Relaxed structures: B3P2As

In B3P2As, every B atom was replaced by Al, Ga or In. Each began in the structure of B3P2As, and the atoms and the lattice relaxed within its symmetry.

B3P2As (P3m1), relaxed in PBEsol (VASP):
{"group": "P3m1", "cell": {"a": 3.258, "c": 7.983}, "sites": [["As", "1a", 0, 0, 0.7488], ["B", "1a", 0, 0, 0.009], ["B", "1b", "1/3", "2/3", 0.3335], ["B", "1c", "2/3", "1/3", 0.6571], ["P", "1b", "1/3", "2/3", 0.0878], ["P", "1c", "2/3", "1/3", 0.4137]]}

B3P2As (P3m1), relaxed in PBEsol+D3(BJ) (GPAW):
{"group": "P3m1", "cell": {"a": 3.236, "c": 7.928}, "sites": [["As", "1a", 0, 0, 0.749], ["B", "1a", 0, 0, 0.0089], ["B", "1b", "1/3", "2/3", 0.3335], ["B", "1c", "2/3", "1/3", 0.6572], ["P", "1b", "1/3", "2/3", 0.0877], ["P", "1c", "2/3", "1/3", 0.4136]]}

In3P2As (P3m1), relaxed in PBEsol+D3(BJ) (GPAW):
{"group": "P3m1", "cell": {"a": 4.158, "c": 10.189}, "sites": [["As", "1a", 0, 0, 0.7513], ["In", "1a", 0, 0, 0.0063], ["In", "1b", "1/3", "2/3", 0.3334], ["In", "1c", "2/3", "1/3", 0.6601], ["P", "1b", "1/3", "2/3", 0.0858], ["P", "1c", "2/3", "1/3", 0.413]]}
